Relaxed structures: CO2

In CO2, every O atom was replaced by S, Se or Te. Each began in the structure of CO2, and the atoms and the lattice relaxed within its symmetry.

CO2 (Pnma), relaxed in r2SCAN+D3(BJ) (our DFT code) (doubtful):
{"group": "Pnma", "cell": {"a": 9.052, "b": 5.091, "c": 3.65}, "sites": [["C", "4c", 0.1318, 0.25, 0.5319], ["O", "4c", 0.0257, 0.25, 0.7103], ["O", "4c", 0.238, 0.25, 0.3537]]}

CO2 (Pnma), relaxed in rVV10 (our DFT code):
{"group": "Pnma", "cell": {"a": 9.033, "b": 5.092, "c": 3.663}, "sites": [["C", "4c", 0.1321, 0.25, 0.5333], ["O", "4c", 0.0248, 0.25, 0.7134], ["O", "4c", 0.2394, 0.25, 0.3534]]}

CO2 (Pnma), relaxed in PBEsol+D3(BJ) (VASP):
{"group": "Pnma", "cell": {"a": 9.032, "b": 5.085, "c": 3.718}, "sites": [["C", "4c", 0.1315, 0.25, 0.5281], ["O", "4c", 0.0252, 0.25, 0.7095], ["O", "4c", 0.2378, 0.25, 0.3468]]}

CO2 (Pnma), relaxed in HSE06+D3 (VASP):
{"group": "Pnma", "cell": {"a": 9.184, "b": 5.291, "c": 3.784}, "sites": [["C", "4c", 0.1327, 0.25, 0.5311], ["O", "4c", 0.0281, 0.25, 0.7044], ["O", "4c", 0.2372, 0.25, 0.3581]]}

CS2 (Pnma), relaxed in rVV10 (our DFT code):
{"group": "Pnma", "cell": {"a": 8.409, "b": 6.418, "c": 5.557}, "sites": [["C", "4c", 0.1324, 0.25, 0.5013], ["S", "4c", 0.02, 0.25, 0.7258], ["S", "4c", 0.2455, 0.25, 0.2777]]}

CSe2 (Pnma), relaxed in rVV10 (our DFT code):
{"group": "Pnma", "cell": {"a": 8.689, "b": 6.686, "c": 5.809}, "sites": [["C", "4c", 0.1326, 0.25, 0.5003], ["Se", "4c", 0.0129, 0.25, 0.7352], ["Se", "4c", 0.2465, 0.75, 0.7667]]}

CSe2 (Pnma), relaxed in vdW-DF-cx (SIESTA):
{"group": "Pnma", "cell": {"a": 8.932, "b": 6.866, "c": 6.042}, "sites": [["C", "4c", 0.1306, 0.25, 0.4997], ["Se", "4c", 0.0115, 0.25, 0.7261], ["Se", "4c", 0.2496, 0.75, 0.774]]}

CTe2 (Pnma), relaxed in rVV10 (our DFT code):
{"group": "Pnma", "cell": {"a": 9.165, "b": 7.014, "c": 6.266}, "sites": [["C", "4c", 0.1345, 0.25, 0.4979], ["Te", "4c", 0.0085, 0.25, 0.7456], ["Te", "4c", 0.2363, 0.75, 0.754]]}

CTe2 (Pnma), relaxed in PBEsol+D3(BJ) (VASP):
{"group": "Pnma", "cell": {"a": 8.508, "b": 6.27, "c": 5.868}, "sites": [["C", "4c", 0.1357, 0.25, 0.4958], ["Te", "4c", 0.0023, 0.25, 0.763], ["Te", "4c", 0.222, 0.75, 0.7396]]}
